Relaxed structures: CdZnS2

The outermost plane of S on both faces of a (11-20) film of CdZnS2 was replaced by Se or Te. The film has 16 atoms in its cell. They relaxed, at the in-plane lattice that an earlier step gave it.

A (11-20) film of CdZnS2, about 8 Å thick (on the ordered crystal's own axes), relaxed in PBEsol (VASP):
16
Lattice="6.5315 0 0 0 6.8203 0 0 0 18.9031" pbc="T T F"
S 4.261 5.79 6.173
S 0.714 3.345 6.528
Cd 3.087 3.775 6.898
Zn 6.285 5.325 7.022
Cd 3.312 6.802 8.248
Zn 0.057 2.251 8.438
S 4.24 2.293 8.531
S 0.764 6.793 8.486
S 0.764 3.383 10.417
S 4.24 5.704 10.373
Zn 0.057 5.662 10.466
Cd 3.312 3.392 10.655
Zn 6.285 1.915 11.881
Cd 3.087 0.365 12.005
S 0.714 6.755 12.375
S 4.261 2.38 12.73

A (11-20) film of CdZnS2, about 8 Å thick (on the ordered crystal's own axes), with Se for the outermost S, relaxed in PBEsol (VASP):
16
Lattice="6.5315 0 0 0 6.8203 0 0 0 19.5571" pbc="T T F"
Se 4.243 5.844 6.322
S 0.712 3.321 6.854
Cd 3.094 3.747 7.213
Zn 6.328 5.327 7.325
Cd 3.305 6.805 8.556
Zn 0.048 2.245 8.768
S 0.76 6.789 8.819
S 4.233 2.297 8.879
S 0.76 3.379 10.739
S 4.233 5.707 10.678
Zn 0.048 5.655 10.789
Cd 3.305 3.395 11.001
Zn 6.328 1.917 12.232
Cd 3.094 0.337 12.344
S 0.712 6.731 12.703
Se 4.243 2.434 13.235

A (11-20) film of CdZnS2, about 8 Å thick (on the ordered crystal's own axes), with Te for the outermost S, relaxed in PBEsol (VASP):
16
Lattice="6.5315 0 0 0 6.8203 0 0 0 19.5571" pbc="T T F"
Te 4.217 5.919 6.07
S 0.707 3.284 6.854
Cd 3.101 3.707 7.193
Zn 6.394 5.331 7.28
Cd 3.295 6.816 8.529
Zn 0.034 2.231 8.772
S 0.753 6.778 8.826
S 4.222 2.307 8.911
S 4.222 5.717 10.647
S 0.753 3.368 10.732
Zn 0.034 5.641 10.785
Cd 3.295 3.406 11.028
Zn 6.394 1.921 12.277
Cd 3.101 0.297 12.364
S 0.707 6.694 12.703
Te 4.217 2.509 13.487
